Relaxed structures: ZnWO4

Films of ZnWO4 with (001) faces were cut to different thicknesses. Each has the bulk's composition, and bare surfaces. The in-plane lattice was held at the bulk's, and all atoms relaxed.

The (001) surface of ZnWO4 (P2/c), 10.0 Å film, relaxed in PBE (Quantum ESPRESSO):
24
Lattice="4.7356 0 0 0 5.8185 0 0 0 22.3214" pbc="T T F"
O 3.89 5.58 6.353
O 3.4 2.75 6.454
Zn 2.764 1.133 7.303
W 4.135 4.116 7.369
O 1.11 3.725 7.732
O 1.177 0.631 8.348
O 3.495 4.708 8.987
O 3.582 1.835 9.073
Zn 1.964 3.849 9.782
W 0.229 0.95 9.852
O 1.208 2.24 10.614
O 0.845 5.148 10.774
O 3.74 0.671 11.548
O 3.377 3.578 11.707
Zn 2.621 1.97 12.539
W 4.355 4.868 12.469
O 1.003 3.984 13.249
O 1.09 1.11 13.335
O 3.408 5.187 13.974
O 3.475 2.094 14.59
W 0.45 1.703 14.953
Zn 1.821 4.685 15.018
O 1.184 3.069 15.867
O 0.695 0.238 15.968
